Relaxed structures: Fe8Al2Si

In Fe8Al2Si, the spins of the Fe atoms were started parallel, alternating in sign from one plane of Fe to the next, or absent. Indices refer to the conventional cell of the ordered crystal (C2/m). The atoms, the lattice and the sizes of the moments relaxed in each state.

Fe8Al2Si (C2/m), spins ferromagnetic, relaxed in PBEsol (VASP):
{"group": "C2/m", "cell": {"a": 11.607, "b": 3.916, "c": 6.126, "beta": 120.46}, "sites": [["Al", "4i", 0.2262, 0.5, 0.6357], ["Fe", "4i", 0.0426, 0.5, 0.7254], ["Fe", "4i", 0.0845, 0, 0.4477], ["Fe", "4i", 0.1299, 0.5, 0.1664], ["Fe", "4i", 0.1816, 0, 0.9008], ["Si", "2a", 0, 0, 0]]}

Fe8Al2Si (C2/m), spins alternating (010) planes, relaxed in PBEsol (VASP):
{"group": "C2/m", "cell": {"a": 11.745, "b": 3.852, "c": 5.88, "beta": 115.2}, "sites": [["Al", "4i", 0.2257, 0.5, 0.6369], ["Fe", "4i", 0.0412, 0.5, 0.7219], ["Fe", "4i", 0.0847, 0, 0.4498], ["Fe", "4i", 0.1307, 0.5, 0.166], ["Fe", "4i", 0.1784, 0, 0.9014], ["Si", "2a", 0, 0, 0]]}

Fe8Al2Si (C2/m), no spin, relaxed in PBEsol (VASP):
{"group": "C2/m", "cell": {"a": 11.403, "b": 3.921, "c": 6.065, "beta": 121.07}, "sites": [["Al", "4i", 0.2292, 0.5, 0.6242], ["Fe", "4i", 0.0596, 0.5, 0.7223], ["Fe", "4i", 0.0825, 0, 0.4511], ["Fe", "4i", 0.13, 0.5, 0.1655], ["Fe", "4i", 0.179, 0, 0.9226], ["Si", "2a", 0, 0, 0]]}
